Relaxed structures: Sn2Al

A uniaxial stress strained Sn2Al along [110]. Positive strain is tensile. The atoms and the rest of the lattice relaxed, so that the only stress is the imposed one.

Sn2Al (I4/mmm), unstable to distortion according to a learned potential, relaxed in PBE (VASP):
{"group": "I4/mmm", "cell": {"a": 3.394, "c": 12.701}, "sites": [["Al", "2a", 0, 0, 0], ["Sn", "4e", 0, 0, 0.3504]]}

Sn2Al (I4/mmm), -1.5% uniaxial strain along [110], relaxed in PBE (VASP):
{"group": "Fmmm", "cell": {"a": 4.728, "b": 4.95, "c": 12.588}, "sites": [["Al", "4a", 0, 0, 0], ["Sn", "8i", 0, 0, 0.3499]]}

Sn2Al (I4/mmm), -3% uniaxial strain along [110], relaxed in PBE (VASP):
{"group": "Fmmm", "cell": {"a": 4.656, "b": 5.005, "c": 12.617}, "sites": [["Al", "4a", 0, 0, 0], ["Sn", "8i", 0, 0, 0.3499]]}

Sn2Al (I4/mmm), -4.5% uniaxial strain along [110], relaxed in PBE (VASP):
{"group": "Fmmm", "cell": {"a": 4.584, "b": 5.044, "c": 12.687}, "sites": [["Al", "4a", 0, 0, 0], ["Sn", "8i", 0, 0, 0.3499]]}

Sn2Al (I4/mmm), -4.5% uniaxial strain along [110], other dimensions held, relaxed in PBE (VASP):
{"group": "Fmmm", "cell": {"a": 4.584, "b": 4.8, "c": 12.699}, "sites": [["Al", "4a", 0, 0, 0], ["Sn", "8i", 0, 0, 0.3489]]}
